Relaxed structures: SnSi5C6

One point defect at a time was put into SnSi5C6: Si vacancy (site 1 of 5); Si vacancy (site 5 of 5). The perfect cell has 36 atoms. Its lattice was held, and the atoms relaxed.

A neutral Si vacancy (site 1 of 5) in SnSi5C6 (P3m1), 36-atom cell, spin-polarized, relaxed in PBE (GPAW):
{"group": "P31m", "cell": {"a": 5.512, "c": 15.686}, "sites": [["C", "1a", 0, 0, 0.0351], ["C", "1a", 0, 0, 0.7045], ["C", "2b", "1/3", "2/3", 0.0422], ["C", "2b", "1/3", "2/3", 0.7154], ["C", "3c", 0, 0.3323, 0.2], ["C", "3c", 0, 0.3344, 0.5587], ["C", "3c", 0, 0.5984, 0.8835], ["C", "3c", 0, 0.6665, 0.3586], ["Si", "1a", 0, 0, 0.1584], ["Si", "2b", "1/3", "2/3", 0.1612], ["Si", "2b", "1/3", "2/3", 0.8354], ["Si", "3c", 0, 0.3325, 0.3205], ["Si", "3c", 0, 0.3336, 0.6782], ["Si", "3c", 0, 0.6595, 0.9999], ["Sn", "3c", 0, 0.6676, 0.4985]]}

A neutral Si vacancy (site 5 of 5) in SnSi5C6 (P3m1), 36-atom cell, spin-polarized, relaxed in PBE (GPAW):
{"group": "P31m", "cell": {"a": 5.512, "c": 15.686}, "sites": [["C", "1a", 0, 0, 0.36], ["C", "1a", 0, 0, 0.8661], ["C", "2b", "1/3", "2/3", 0.3589], ["C", "2b", "1/3", "2/3", 0.8762], ["C", "3c", 0, 0.3339, 0.7167], ["C", "3c", 0, 0.3843, 0.0425], ["C", "3c", 0, 0.6663, 0.5597], ["C", "3c", 0, 0.6693, 0.2003], ["Si", "2b", "1/3", "2/3", 0.9964], ["Si", "3c", 0, 0.3337, 0.1594], ["Si", "3c", 0, 0.3338, 0.8395], ["Si", "3c", 0, 0.6673, 0.6786], ["Si", "3c", 0, 0.6677, 0.3208], ["Sn", "1a", 0, 0, 0.4996], ["Sn", "2b", "1/3", "2/3", 0.4991]]}
